Relaxed structures: Cs5Br3I2

In Cs5Br3I2, one I atom in 6 was replaced by S, Cl or Se. All runs used one cell of 30 atoms, in which the atoms and the lattice relaxed.

Cs5Br3I2 (C2/m), relaxed in HSE06:
{"group": "C2/m", "cell": {"a": 18.995, "b": 5.227, "c": 13.619, "beta": 126.15}, "sites": [["Br", "2d", 0, 0.5, 0.5], ["Br", "4i", 0.115, 0, 0.874], ["Cs", "2a", 0, 0, 0], ["Cs", "4i", 0.0924, 0, 0.4121], ["Cs", "4i", 0.2047, 0.5, 0.8067], ["I", "4i", 0.1698, 0.5, 0.2683]]}

Cs5Br3I2 (C2/m), relaxed in r2SCAN+D3(BJ):
{"group": "C2/m", "cell": {"a": 18.879, "b": 5.092, "c": 13.471, "beta": 126.47}, "sites": [["Br", "2d", 0, 0.5, 0.5], ["Br", "4i", 0.1149, 0, 0.8731], ["Cs", "2a", 0, 0, 0], ["Cs", "4i", 0.0935, 0, 0.4143], ["Cs", "4i", 0.2073, 0.5, 0.8056], ["I", "4i", 0.1681, 0.5, 0.2683]]}

S substituting for I in Cs5Br3I2 (C2/m), 1 in 6, spin-polarized, relaxed in HSE06:
30
Lattice="-9.521 7.7122 0.0055 9.521 7.7122 -0.0055 -1.4027 -7.7122 -10.9869" pbc="T T T"
Cs -1.425 -2.571 -10.942
Br 4.942 -0.031 -9.641
Br -4.579 2.602 -9.636
Br -4.6 -2.571 -9.549
Cs 2.635 -2.571 -8.859
Cs -6.862 0.026 -8.855
Cs 2.659 2.545 -8.86
I -0.346 0.008 -8.029
I -9.867 2.563 -8.023
I -0.336 5.141 -8.043
Cs -2.985 2.558 -6.475
Cs -2.985 7.725 -6.475
Cs -2.94 -2.571 -6.353
Br 4.037 2.551 -5.481
Br -5.437 5.141 -5.484
Br 4.037 7.732 -5.481
Cs 1.553 -0.095 -4.509
Cs 1.566 5.141 -4.528
Cs 1.553 10.378 -4.509
I -1.065 2.491 -2.953
S 8.438 5.141 -3.029
I -1.065 7.792 -2.953
Cs -4.025 5.141 -2.094
Cs 5.484 7.638 -2.147
Cs -4.037 10.357 -2.141
Br 3.148 5.141 -1.365
Br -6.299 7.731 -1.38
Br 3.222 10.264 -1.385
Cs -0.001 10.429 -0.066
Cs -0.001 15.279 -0.066

S substituting for I in Cs5Br3I2 (C2/m), 1 in 6, spin-polarized, relaxed in PBEsol:
30
Lattice="-9.3379 7.4729 0.0125 9.3379 7.4729 -0.0125 -1.3676 -7.4729 -10.7345" pbc="T T T"
Cs -1.391 -2.491 -10.702
Br 4.852 -0.022 -9.418
Br -4.486 2.513 -9.405
Br -4.511 -2.491 -9.319
Cs 2.562 -2.491 -8.652
Cs 2.575 2.464 -8.652
Cs -6.763 0.027 -8.64
I -0.361 0.01 -7.859
I -0.344 4.982 -7.856
I -9.699 2.481 -7.847
Cs -2.923 2.478 -6.314
Cs -2.923 7.486 -6.314
Cs -2.887 -2.491 -6.199
Br 3.952 2.462 -5.355
Br -5.328 4.982 -5.353
Br 3.952 7.502 -5.355
Cs 1.509 -0.108 -4.408
Cs 1.538 4.982 -4.432
Cs 1.509 10.072 -4.408
I -1.019 2.413 -2.88
S 8.277 4.982 -2.943
I -1.019 7.551 -2.88
Cs 5.439 7.38 -2.116
Cs -3.898 10.057 -2.103
Cs -3.913 4.982 -2.045
Br -6.157 7.516 -1.354
Br 3.181 9.921 -1.367
Br 3.105 4.982 -1.341
Cs 0.005 10.113 -0.07
Cs 0.005 14.797 -0.07

S substituting for I in Cs5Br3I2 (C2/m), 1 in 6, spin-polarized, relaxed in r2SCAN:
30
Lattice="-9.513 7.606 0.0109 9.513 7.606 -0.0109 -1.3954 -7.606 -10.9232" pbc="T T T"
Cs -1.423 -2.535 -10.894
Br 4.944 -0.028 -9.586
Br -4.569 2.564 -9.575
Br -4.595 -2.535 -9.481
Cs 2.606 -2.535 -8.803
Cs -6.888 0.03 -8.795
Cs 2.625 2.505 -8.806
I -0.366 0.01 -7.993
I -9.879 2.525 -7.982
I -0.343 5.071 -7.989
Cs -2.982 2.525 -6.425
Cs -2.982 7.617 -6.425
Cs -2.95 -2.535 -6.308
Br 4.025 2.505 -5.449
Br -5.427 5.071 -5.447
Br 4.025 7.636 -5.449
Cs 1.544 -0.106 -4.487
Cs 1.568 5.071 -4.51
Cs 1.544 10.247 -4.487
S 8.432 5.071 -2.991
I -1.043 2.458 -2.937
I -1.043 7.684 -2.937
Cs 5.535 7.514 -2.15
Cs -3.983 5.071 -2.082
Cs -3.978 10.234 -2.139
Br 3.158 5.071 -1.36
Br -6.277 7.641 -1.377
Br 3.236 10.107 -1.388
Cs 0.006 10.291 -0.069
Cs 0.006 15.062 -0.069

S substituting for I in Cs5Br3I2 (C2/m), 1 in 6, spin-polarized, relaxed in r2SCAN+D3(BJ):
30
Lattice="-9.4725 7.477 0.0219 9.4725 7.477 -0.0219 -1.3766 -7.477 -10.8298" pbc="T T T"
Cs -1.405 -2.492 -10.81
Br 4.944 -0.027 -9.511
Br -4.529 2.52 -9.489
Br -4.557 -2.492 -9.393
Cs 2.589 -2.492 -8.725
Cs -6.865 0.032 -8.709
Cs 2.607 2.46 -8.731
I -0.369 0.01 -7.927
I -9.842 2.482 -7.905
I -0.337 4.985 -7.911
Cs -2.956 2.483 -6.358
Cs -2.956 7.486 -6.358
Cs -2.93 -2.492 -6.239
Br 4.009 2.457 -5.406
Br -5.4 4.985 -5.394
Br 4.009 7.512 -5.406
Cs 1.529 -0.113 -4.458
Cs 1.562 4.985 -4.48
Cs 1.529 10.082 -4.458
S 8.405 4.985 -2.972
I -1.026 2.419 -2.915
I -1.026 7.551 -2.915
Cs -3.949 4.985 -2.062
Cs 5.54 7.377 -2.146
Cs -3.933 10.069 -2.124
Br 3.146 4.985 -1.352
Br -6.25 7.523 -1.361
Br 3.223 9.923 -1.383
Cs 0.009 10.122 -0.073
Cs 0.009 14.802 -0.073

Cl substituting for I in Cs5Br3I2 (C2/m), 1 in 6, relaxed in HSE06:
30
Lattice="-9.4513 7.7632 -0.0189 9.4513 7.7632 0.0189 -1.4207 -7.7632 -10.9468" pbc="T T T"
Cs -1.418 -2.588 -10.915
Br 4.869 -0.035 -9.59
Br -4.583 2.622 -9.609
Br -4.584 -2.588 -9.493
Cs 2.582 -2.588 -8.818
Cs -6.839 0.028 -8.833
Cs 2.612 2.559 -8.814
I -0.368 5.175 -8.052
I -0.381 0.003 -7.985
I -9.832 2.585 -8.004
Cs -2.996 2.597 -6.452
Cs -2.996 7.754 -6.452
Cs -2.93 -2.588 -6.308
Br -5.45 0.025 -5.465
Br -5.464 5.175 -5.46
Br 4.001 2.563 -5.447
Cs 1.464 -0.096 -4.455
Cs 1.559 5.175 -4.523
Cs 1.464 10.447 -4.455
I -1.057 2.572 -2.942
Cl 8.404 5.175 -2.934
I -1.057 7.779 -2.942
Cs -3.953 10.415 -2.167
Cs -4.005 5.175 -2.086
Cs 5.499 7.699 -2.148
Br 3.187 5.175 -1.381
Br -6.236 7.802 -1.399
Br 3.215 10.312 -1.38
Cs -0.016 10.495 -0.115
Cs -0.016 15.383 -0.115

Cl substituting for I in Cs5Br3I2 (C2/m), 1 in 6, relaxed in PBEsol:
30
Lattice="-9.2691 7.5404 -0.0128 9.2691 7.5404 0.0128 -1.3867 -7.5404 -10.6858" pbc="T T T"
Cs -1.389 -2.513 -10.659
Br 4.775 -0.038 -9.359
Br -4.494 2.551 -9.372
Br -4.501 -2.513 -9.244
Cs 2.498 -2.513 -8.603
Cs -6.74 0.035 -8.613
Cs 2.529 2.479 -8.6
I -0.374 5.027 -7.869
I -0.402 0.008 -7.807
I -9.671 2.505 -7.82
Cs -2.931 2.529 -6.285
Cs -2.931 7.525 -6.285
Cs -2.876 -2.513 -6.141
Br -5.349 0.035 -5.329
Br 3.92 2.479 -5.317
Br -5.357 5.027 -5.321
Cs 1.435 -0.093 -4.358
Cs 1.529 5.027 -4.431
Cs 1.435 10.147 -4.358
I -1.011 2.508 -2.866
I -1.011 7.546 -2.866
Cl 8.264 5.027 -2.832
Cs 5.447 7.46 -2.112
Cs -3.822 10.134 -2.125
Cs -3.896 5.027 -2.031
Br 3.133 5.027 -1.358
Br -6.094 7.601 -1.373
Br 3.175 9.993 -1.361
Cs -0.014 10.206 -0.129
Cs -0.014 14.929 -0.129

Cl substituting for I in Cs5Br3I2 (C2/m), 1 in 6, relaxed in r2SCAN:
30
Lattice="-9.4396 7.665 -0.0139 9.4396 7.665 0.0139 -1.4133 -7.665 -10.8723" pbc="T T T"
Cs -1.419 -2.555 -10.844
Br 4.867 -0.045 -9.526
Br -4.572 2.6 -9.54
Br -4.582 -2.555 -9.4
Cs 2.54 -2.555 -8.755
Cs -6.861 0.04 -8.766
Cs 2.579 2.515 -8.752
I -9.849 2.545 -7.953
I -0.372 5.11 -8.001
I -0.409 0.01 -7.939
Cs -2.992 2.574 -6.395
Cs -2.992 7.646 -6.395
Cs -2.933 -2.555 -6.233
Br -5.451 0.04 -5.422
Br 3.989 2.515 -5.408
Br -5.456 5.11 -5.415
Cs 1.558 5.11 -4.511
Cs 1.463 -0.098 -4.431
Cs 1.463 10.318 -4.431
I -1.037 2.544 -2.923
Cl 8.408 5.11 -2.884
I -1.037 7.676 -2.923
Cs 5.551 7.574 -2.15
Cs -3.889 10.311 -2.164
Cs -3.967 5.11 -2.063
Br 3.184 5.11 -1.381
Br -6.206 7.73 -1.397
Br 3.234 10.155 -1.383
Cs -0.012 10.381 -0.134
Cs -0.012 15.169 -0.134

Cl substituting for I in Cs5Br3I2 (C2/m), 1 in 6, relaxed in r2SCAN+D3(BJ):
30
Lattice="-9.3954 7.5425 -0.0035 9.3954 7.5425 0.0035 -1.3948 -7.5425 -10.7752" pbc="T T T"
Cs -1.406 -2.514 -10.752
Br -4.531 2.565 -9.452
Br 4.864 -0.051 -9.449
Br -4.545 -2.514 -9.299
Cs 2.516 -2.514 -8.674
Cs -6.834 0.046 -8.678
Cs 2.562 2.468 -8.674
I -0.416 0.016 -7.874
I -9.811 2.499 -7.878
I -0.364 5.028 -7.926
Cs -2.966 2.54 -6.324
Cs -2.966 7.517 -6.324
Cs -2.908 -2.514 -6.153
Br -5.425 0.048 -5.367
Br 3.97 2.466 -5.363
Br -5.428 5.028 -5.357
Cs 1.551 5.028 -4.485
Cs 1.448 -0.102 -4.402
Cs 1.448 10.159 -4.402
I -1.021 2.508 -2.898
Cl 8.378 5.028 -2.881
I -1.021 7.548 -2.898
Cs -3.841 10.162 -2.15
Cs 5.555 7.437 -2.147
Cs -3.934 5.028 -2.036
Br 3.162 5.028 -1.371
Br -6.173 7.624 -1.384
Br 3.222 9.975 -1.38
Cs -0.005 10.211 -0.133
Cs -0.005 14.931 -0.133

Se substituting for I in Cs5Br3I2 (C2/m), 1 in 6, spin-polarized, relaxed in HSE06:
30
Lattice="-9.5416 7.7259 0.0042 9.5416 7.7259 -0.0042 -1.4073 -7.7259 -11.0083" pbc="T T T"
Cs -1.434 -2.575 -10.973
Br -4.621 -2.575 -9.599
Br 4.946 -0.021 -9.649
Br -4.595 2.596 -9.645
Cs 2.647 -2.575 -8.877
Cs -6.879 0.019 -8.875
Cs 2.662 2.556 -8.879
I -0.343 0.008 -8.053
I -9.885 2.568 -8.049
I -0.335 5.151 -8.04
Cs -2.989 2.558 -6.484
Cs -2.989 7.744 -6.484
Cs -2.971 -2.575 -6.416
Br 4.049 2.564 -5.497
Br -5.438 5.151 -5.504
Br 4.049 7.738 -5.497
Cs 1.587 -0.071 -4.532
Cs 1.57 5.151 -4.532
Cs 1.587 10.372 -4.532
I -1.068 2.491 -2.961
Se 8.456 5.151 -3.028
I -1.068 7.81 -2.961
Cs -4.043 5.151 -2.111
Cs 5.473 7.666 -2.137
Cs -4.068 10.361 -2.133
Br 3.147 5.151 -1.362
Br -6.321 7.737 -1.381
Br 3.221 10.29 -1.385
Cs 0.008 10.406 -0.024
Cs 0.008 15.347 -0.024

Se substituting for I in Cs5Br3I2 (C2/m), 1 in 6, spin-polarized, relaxed in PBEsol:
30
Lattice="-9.3621 7.4839 0.012 9.3621 7.4839 -0.012 -1.3717 -7.4839 -10.7573" pbc="T T T"
Cs -1.393 -2.495 -10.732
Br -4.528 -2.495 -9.375
Br 4.857 -0.008 -9.426
Br -4.505 2.503 -9.414
Cs 2.578 -2.495 -8.672
Cs -6.784 0.016 -8.66
Cs 2.578 2.478 -8.672
I -0.354 0.007 -7.884
I -9.716 2.488 -7.872
I -0.344 4.989 -7.852
Cs -2.917 -2.495 -6.265
Cs -2.925 2.472 -6.326
Cs -2.925 7.506 -6.326
Br 3.967 2.476 -5.372
Br -5.326 4.989 -5.375
Br 3.967 7.502 -5.372
Cs 1.546 -0.087 -4.434
Cs 1.543 4.989 -4.431
Cs 1.546 10.066 -4.434
I -1.021 2.404 -2.887
Se 8.295 4.989 -2.945
I -1.021 7.575 -2.887
Cs -3.925 4.989 -2.068
Cs 5.422 7.417 -2.103
Cs -3.941 10.045 -2.091
Br -6.187 7.503 -1.352
Br 3.175 9.959 -1.364
Br 3.112 4.989 -1.339
Cs 0.009 10.096 -0.028
Cs 0.009 14.851 -0.028

Se substituting for I in Cs5Br3I2 (C2/m), 1 in 6, spin-polarized, relaxed in r2SCAN:
30
Lattice="-9.5357 7.6191 0.0096 9.5357 7.6191 -0.0096 -1.4002 -7.6191 -10.9456" pbc="T T T"
Cs -1.43 -2.54 -10.924
Br 4.948 -0.015 -9.594
Br -4.588 2.555 -9.584
Br -4.618 -2.54 -9.538
Cs 2.621 -2.54 -8.821
Cs -6.909 0.021 -8.816
Cs 2.627 2.519 -8.825
I -0.36 0.006 -8.014
I -9.895 2.534 -8.004
I -0.345 5.079 -7.986
Cs -2.976 -2.54 -6.374
Cs -2.985 2.52 -6.437
Cs -2.985 7.639 -6.437
Br 4.041 2.523 -5.466
Br -5.428 5.079 -5.47
Br 4.041 7.636 -5.466
Cs 1.581 -0.081 -4.513
Cs 1.572 5.079 -4.509
Cs 1.581 10.24 -4.513
Se 8.458 5.079 -2.997
I -1.045 2.453 -2.942
I -1.045 7.706 -2.942
Cs -3.998 5.079 -2.105
Cs 5.515 7.551 -2.137
Cs -4.021 10.227 -2.127
Br 3.159 5.079 -1.356
Br -6.305 7.635 -1.376
Br 3.231 10.143 -1.386
Cs 0.011 10.272 -0.028
Cs 0.011 15.125 -0.028

Se substituting for I in Cs5Br3I2 (C2/m), 1 in 6, spin-polarized, relaxed in r2SCAN+D3(BJ):
30
Lattice="-9.4984 7.486 0.0223 9.4984 7.486 -0.0223 -1.3801 -7.486 -10.8532" pbc="T T T"
Cs -1.411 -2.495 -10.84
Br -4.578 -2.495 -9.453
Br 4.951 -0.012 -9.521
Br -4.547 2.507 -9.498
Cs 2.61 2.475 -8.751
Cs 2.607 -2.495 -8.745
Cs -6.889 0.02 -8.729
I -0.358 0.006 -7.948
I -9.856 2.489 -7.925
I -0.34 4.991 -7.907
Cs -2.96 2.474 -6.369
Cs -2.96 7.508 -6.369
Cs -2.956 -2.495 -6.31
Br 4.027 2.476 -5.425
Br -5.397 4.991 -5.417
Br 4.027 7.506 -5.425
Cs 1.57 -0.088 -4.487
Cs 1.566 4.991 -4.478
Cs 1.57 10.069 -4.487
Se 8.434 4.991 -2.983
I -1.027 2.409 -2.919
I -1.027 7.573 -2.919
Cs -3.961 4.991 -2.087
Cs 5.519 7.415 -2.133
Cs -3.98 10.053 -2.111
Br -6.283 7.506 -1.358
Br 3.216 9.961 -1.381
Br 3.147 4.991 -1.346
Cs 0.013 10.099 -0.031
Cs 0.013 14.854 -0.031
